Crystal record: Sr3SnHf2O9 (Cmmm)

Sr3SnHf2O9 was derived from Pb3ZrTi2O9 (Cmmm; itself made from PbTiO3 by substitution) by replacing Zr by Sn, then replacing Pb by Sr, then replacing Ti by Hf.

Method
Structure relaxed by PBEsol in the program VASP. Also run on that structure: r2SCAN (VASP). Relaxed separately: the machine-learned potential MACE-MPA-0+D3(BJ).

Computing times, on virtual CPUs of a shared server
Method | k-points | One run
PBEsol (VASP) | 5×5×7 | 2.9 min on 4 CPUs
r2SCAN (VASP) | 5×5×7 | 5.5 min on 6 CPUs
MACE-MPA-0+D3(BJ) | n/a | 1.4 s on 1 CPU
One run is the wall time to compute the 15-atom cell from scratch, at fixed geometry with those k-points, plus any analysis of its bands, orbitals and charges, which differs between methods.

A machine-learned potential finds that this structure, once disturbed, distorts and gains at least 13 meV per atom.

Structure
The crystal is orthorhombic (Cmmm). Its primitive cell in extended XYZ format, in Å:
15
Lattice="7.2967 5.4705 0 -9.1197 0.0022 0 0 0 4.096" pbc="T T T"
O -4.56 0.001 2.048
O 3.648 2.735 2.048
O 1.825 3.648 0
O 0.912 1.818 2.048
O -0.003 4.564 2.048
O 0 0 0
O -2.734 3.655 2.048
O -1.82 0.908 2.048
O -3.648 1.825 0
Hf 1.822 3.647 2.048
Hf -3.645 1.826 2.048
Sn 0 0 2.048
Sr 4.58 4.566 0
Sr -6.403 0.907 0
Sr -0.911 2.736 0

Hf has 6 O at 2.04 to 2.05 Å; Sn has 6 O at 2.03 to 2.05 Å.

Properties
Band gap (eV): PBEsol gives 3.91, r2SCAN gives 4.73
Formation energy (eV/atom): PBEsol gives −3.097, MACE-MPA-0+D3(BJ) gives −3.239
Volume per atom (Å³): PBEsol gives 13.63, MACE-MPA-0+D3(BJ) gives 13.81
Harmonic-mean electron mass (m_e): PBEsol gives 0.414, r2SCAN gives 0.455

In PBEsol the gap is indirect; the valence edge is mainly O p.

Stability
At 0 K, MACE-MPA-0+D3(BJ) finds it unstable, with imaginary vibration at the zone centre (down to 88i cm⁻¹).